Relaxed structures: In3GaAsSb3

In In3GaAsSb3, every Ga atom was replaced by B or Al. Each began in the structure of In3GaAsSb3, and the atoms and the lattice relaxed within its symmetry.

In3GaAsSb3 (Pm), relaxed in LDA (VASP):
{"group": "Pm", "cell": {"a": 7.648, "b": 4.427, "c": 7.673, "beta": 109.45}, "sites": [["As", "1a", 0.3612, 0, 0.1189], ["Ga", "1a", 0.014, 0, 0.0065], ["In", "1a", 0.4945, 0, 0.4838], ["In", "1b", 0.4918, 0.5, 0.0092], ["In", "1b", 0.9985, 0.5, 0.4987], ["Sb", "1a", 0.8791, 0, 0.6404], ["Sb", "1b", 0.3768, 0.5, 0.6261], ["Sb", "1b", 0.8841, 0.5, 0.1166]]}

In3GaAsSb3 (Pm), relaxed in SOGGA (VASP):
{"group": "Pm", "cell": {"a": 7.686, "b": 4.452, "c": 7.714, "beta": 109.45}, "sites": [["As", "1a", 0.3616, 0, 0.1188], ["Ga", "1a", 0.0146, 0, 0.0072], ["In", "1a", 0.4945, 0, 0.4836], ["In", "1b", 0.4916, 0.5, 0.0088], ["In", "1b", 0.9979, 0.5, 0.4984], ["Sb", "1a", 0.8793, 0, 0.6411], ["Sb", "1b", 0.3765, 0.5, 0.6257], ["Sb", "1b", 0.8841, 0.5, 0.1163]]}

In3GaAsSb3 (Pm), relaxed in r2SCAN+D3(BJ)-ATM (our DFT code):
{"group": "Pm", "cell": {"a": 7.725, "b": 4.469, "c": 7.75, "beta": 109.51}, "sites": [["As", "1a", 0.3611, 0, 0.1192], ["Ga", "1a", 0.0144, 0, 0.0068], ["In", "1a", 0.4948, 0, 0.4841], ["In", "1b", 0.4911, 0.5, 0.0088], ["In", "1b", 0.9984, 0.5, 0.4984], ["Sb", "1a", 0.8797, 0, 0.6407], ["Sb", "1b", 0.3766, 0.5, 0.6257], ["Sb", "1b", 0.884, 0.5, 0.1162]]}

In3GaAsSb3 (Pm), relaxed in HSE06 (VASP):
{"group": "Pm", "cell": {"a": 7.752, "b": 4.487, "c": 7.773, "beta": 109.56}, "sites": [["As", "1a", 0.3632, 0, 0.1199], ["Ga", "1a", 0.0152, 0, 0.007], ["In", "1a", 0.494, 0, 0.4851], ["In", "1b", 0.4914, 0.5, 0.008], ["In", "1b", 0.9969, 0.5, 0.4985], ["Sb", "1a", 0.8794, 0, 0.6402], ["Sb", "1b", 0.3753, 0.5, 0.6249], ["Sb", "1b", 0.8845, 0.5, 0.1164]]}

In3BAsSb3 (Pm), relaxed in PBEsol (our DFT code):
{"group": "Pm", "cell": {"a": 7.465, "b": 4.266, "c": 7.59, "beta": 110.03}, "sites": [["As", "1a", 0.3237, 0, 0.1057], ["B", "1a", 0.016, 0, 0.0053], ["In", "1a", 0.4978, 0, 0.4766], ["In", "1b", 0.4916, 0.5, 0.0134], ["In", "1b", 0.9943, 0.5, 0.4927], ["Sb", "1a", 0.8943, 0, 0.676], ["Sb", "1b", 0.3793, 0.5, 0.6301], ["Sb", "1b", 0.9032, 0.5, 0.1002]]}

In3BAsSb3 (Pm), relaxed in LDA (VASP):
{"group": "Pm", "cell": {"a": 7.43, "b": 4.231, "c": 7.508, "beta": 110.01}, "sites": [["As", "1a", 0.3243, 0, 0.1059], ["B", "1a", 0.0167, 0, 0.0056], ["In", "1a", 0.4984, 0, 0.4773], ["In", "1b", 0.4915, 0.5, 0.0133], ["In", "1b", 0.9954, 0.5, 0.4937], ["Sb", "1a", 0.893, 0, 0.6746], ["Sb", "1b", 0.3786, 0.5, 0.6293], ["Sb", "1b", 0.902, 0.5, 0.1004]]}

In3BAsSb3 (Pm), relaxed in r2SCAN+D3(BJ)-ATM (our DFT code):
{"group": "Pm", "cell": {"a": 7.508, "b": 4.296, "c": 7.561, "beta": 110.17}, "sites": [["As", "1a", 0.3253, 0, 0.106], ["B", "1a", 0.018, 0, 0.0056], ["In", "1a", 0.4981, 0, 0.4791], ["In", "1b", 0.4896, 0.5, 0.0121], ["In", "1b", 0.9957, 0.5, 0.4956], ["Sb", "1a", 0.8935, 0, 0.6734], ["Sb", "1b", 0.3789, 0.5, 0.6272], ["Sb", "1b", 0.9008, 0.5, 0.101]]}

In3BAsSb3 (Pm), relaxed in HSE06 (VASP):
{"group": "Pm", "cell": {"a": 7.527, "b": 4.286, "c": 7.595, "beta": 110.19}, "sites": [["As", "1a", 0.3265, 0, 0.108], ["B", "1a", 0.0189, 0, 0.0046], ["In", "1a", 0.499, 0, 0.481], ["In", "1b", 0.4886, 0.5, 0.0088], ["In", "1b", 0.9957, 0.5, 0.4956], ["Sb", "1a", 0.8935, 0, 0.674], ["Sb", "1b", 0.3766, 0.5, 0.6263], ["Sb", "1b", 0.9012, 0.5, 0.1018]]}

In3AlAsSb3 (Pm), relaxed in LDA (VASP):
{"group": "Pm", "cell": {"a": 7.65, "b": 4.441, "c": 7.682, "beta": 109.42}, "sites": [["Al", "1a", 0.0168, 0, 0.0082], ["As", "1a", 0.3639, 0, 0.12], ["In", "1a", 0.4944, 0, 0.4847], ["In", "1b", 0.4917, 0.5, 0.0083], ["In", "1b", 0.9963, 0.5, 0.4976], ["Sb", "1a", 0.8786, 0, 0.6399], ["Sb", "1b", 0.3752, 0.5, 0.6251], ["Sb", "1b", 0.8832, 0.5, 0.1162]]}

In3AlAsSb3 (Pm), relaxed in SOGGA (VASP):
{"group": "Pm", "cell": {"a": 7.685, "b": 4.465, "c": 7.722, "beta": 109.42}, "sites": [["Al", "1a", 0.0175, 0, 0.0087], ["As", "1a", 0.3641, 0, 0.1197], ["In", "1a", 0.4938, 0, 0.4844], ["In", "1b", 0.4918, 0.5, 0.0081], ["In", "1b", 0.9955, 0.5, 0.4976], ["Sb", "1a", 0.8786, 0, 0.6408], ["Sb", "1b", 0.3749, 0.5, 0.6249], ["Sb", "1b", 0.8837, 0.5, 0.1159]]}

In3AlAsSb3 (Pm), relaxed in r2SCAN+D3(BJ)-ATM (our DFT code):
{"group": "Pm", "cell": {"a": 7.717, "b": 4.477, "c": 7.75, "beta": 109.49}, "sites": [["Al", "1a", 0.0169, 0, 0.0081], ["As", "1a", 0.3625, 0, 0.1195], ["In", "1a", 0.4942, 0, 0.4847], ["In", "1b", 0.4918, 0.5, 0.0083], ["In", "1b", 0.996, 0.5, 0.4977], ["Sb", "1a", 0.8792, 0, 0.6411], ["Sb", "1b", 0.375, 0.5, 0.6249], ["Sb", "1b", 0.8844, 0.5, 0.1157]]}

In3AlAsSb3 (Pm), relaxed in HSE06 (VASP):
{"group": "Pm", "cell": {"a": 7.746, "b": 4.481, "c": 7.766, "beta": 109.49}, "sites": [["Al", "1a", 0.0159, 0, 0.0073], ["As", "1a", 0.362, 0, 0.12], ["In", "1a", 0.4956, 0, 0.4859], ["In", "1b", 0.4916, 0.5, 0.0072], ["In", "1b", 0.9977, 0.5, 0.4985], ["Sb", "1a", 0.8791, 0, 0.6399], ["Sb", "1b", 0.3749, 0.5, 0.6245], ["Sb", "1b", 0.8833, 0.5, 0.1166]]}
